Relaxed structures: Ti3Co13

Hydrostatic pressure was applied to Ti3Co13. The atoms and the lattice relaxed at each pressure.

Ti3Co13 (P-6m2), spin-polarized, relaxed in r2SCAN (VASP) (doubtful):
{"group": "P-6m2", "cell": {"a": 5.033, "c": 8.32}, "sites": [["Co", "1f", "2/3", "1/3", 0.5], ["Co", "3j", 0.5087, 0.0173, 0], ["Co", "3k", 0.1637, 0.3274, 0.5], ["Co", "6n", 0.3398, 0.1699, 0.2599], ["Ti", "1a", 0, 0, 0], ["Ti", "2h", "1/3", "2/3", 0.2301]]}

Ti3Co13 (P-6m2), at 4 GPa, spin-polarized, relaxed in r2SCAN (VASP) (doubtful):
{"group": "P-6m2", "cell": {"a": 5.001, "c": 8.264}, "sites": [["Co", "1f", "2/3", "1/3", 0.5], ["Co", "3j", 0.5084, 0.0168, 0], ["Co", "3k", 0.164, 0.3279, 0.5], ["Co", "6n", 0.3396, 0.1698, 0.2597], ["Ti", "1a", 0, 0, 0], ["Ti", "2h", "1/3", "2/3", 0.2308]]}

Ti3Co13 (P-6m2), at 4 GPa, spin-polarized, relaxed in PBEsol (VASP):
{"group": "P-6m2", "cell": {"a": 4.963, "c": 8.114}, "sites": [["Co", "1f", "2/3", "1/3", 0.5], ["Co", "3j", 0.5071, 0.0143, 0], ["Co", "3k", 0.1644, 0.3288, 0.5], ["Co", "6n", 0.3407, 0.1703, 0.2593], ["Ti", "1a", 0, 0, 0], ["Ti", "2h", "1/3", "2/3", 0.2351]]}

Ti3Co13 (P-6m2), at 8 GPa, spin-polarized, relaxed in r2SCAN (VASP) (doubtful):
{"group": "P-6m2", "cell": {"a": 4.973, "c": 8.211}, "sites": [["Co", "1f", "2/3", "1/3", 0.5], ["Co", "3j", 0.5081, 0.0163, 0], ["Co", "3k", 0.1642, 0.3283, 0.5], ["Co", "6n", 0.3394, 0.1697, 0.2595], ["Ti", "1a", 0, 0, 0], ["Ti", "2h", "1/3", "2/3", 0.2314]]}

Ti3Co13 (P-6m2), at 8 GPa, spin-polarized, relaxed in PBEsol (VASP):
{"group": "P-6m2", "cell": {"a": 4.936, "c": 8.066}, "sites": [["Co", "1f", "2/3", "1/3", 0.5], ["Co", "3j", 0.507, 0.0139, 0], ["Co", "3k", 0.1646, 0.3293, 0.5], ["Co", "6n", 0.3405, 0.1703, 0.2591], ["Ti", "1a", 0, 0, 0], ["Ti", "2h", "1/3", "2/3", 0.2356]]}

Ti3Co13 (P-6m2), at 16 GPa, spin-polarized, relaxed in r2SCAN (VASP) (doubtful):
{"group": "P-6m2", "cell": {"a": 4.922, "c": 8.12}, "sites": [["Co", "1f", "2/3", "1/3", 0.5], ["Co", "3j", 0.5077, 0.0154, 0], ["Co", "3k", 0.1644, 0.3288, 0.5], ["Co", "6n", 0.3391, 0.1696, 0.2591], ["Ti", "1a", 0, 0, 0], ["Ti", "2h", "1/3", "2/3", 0.2324]]}

Ti3Co13 (P-6m2), at 16 GPa, spin-polarized, relaxed in PBEsol (VASP):
{"group": "P-6m2", "cell": {"a": 4.885, "c": 7.977}, "sites": [["Co", "1f", "2/3", "1/3", 0.5], ["Co", "3j", 0.5068, 0.0136, 0], ["Co", "3k", 0.1651, 0.3301, 0.5], ["Co", "6n", 0.34, 0.17, 0.2585], ["Ti", "1a", 0, 0, 0], ["Ti", "2h", "1/3", "2/3", 0.2366]]}
